Computed properties of ScInTa2O8 (P2)

This crystal was modelled from InTaO4 (P2/c) by replacing 50% of the In by Sc in an ordered pattern.

r2SCAN: meta-GGA DFT (VASP), gave the structure
HSE06: hybrid DFT (VASP), at the r2SCAN geometry
PBE: plane-wave DFT (VASP), relaxed for itself

Computing times, on virtual CPUs of a shared server
Method | k-points | One run
r2SCAN (VASP) | 5×4×5 | not given
r2SCAN (GPAW) | 5×4×5 | 8.5 min on 8 CPUs
PBE (VASP) | 5×4×5 | not given
mBJ (VASP) | 5×4×5 | not given
HSE06 (VASP) | 3×2×3 | not given
One run is the wall time to compute the 12-atom cell from scratch, at fixed geometry with those k-points, plus any analysis of its bands, orbitals and charges, which differs between methods.

The HSE06 k-mesh misses a band edge, which was reached by a step of 0.15 eV along the r2SCAN bands.

Property | r2SCAN | HSE06 | PBE
Band gap (eV) | 4.18 | 5.27 | 3.50
Formation energy (eV/atom) | −3.080 | n/a | −2.777
Volume per atom (Å³) | 11.95 | n/a | 12.25
Harmonic-mean electron mass (m_e) | 1.387 | n/a | 1.349

In r2SCAN the gap is indirect; the valence edge is mainly O p.

At 0 K, the machine-learned potential MACE-MPA-0+D3(BJ) finds no imaginary vibration in a supercell of 48 atoms. Its r2SCAN energy of mixing from InTaO4 and ScTaO4 in the P2/c structure is +4 meV/atom.

The crystal is monoclinic (P2). Its primitive cell in POSCAR format:
ScInTa2O8
1.0
4.8364 0 -0.0013
0 5.7577 0
-0.117 0 5.1493
O Sc In Ta
8 1 1 2
Direct
0.2614 0.3841 0.3975
0.7386 0.3841 0.1025
0.7383 0.6197 0.5916
0.2616 0.6197 0.9084
0.2174 0.8931 0.4361
0.7826 0.8931 0.0639
0.7853 0.1024 0.564
0.2147 0.1024 0.936
0.5 0.6796 0.25
0.5 0.3235 0.75
0 0.1749 0.25
0 0.8234 0.75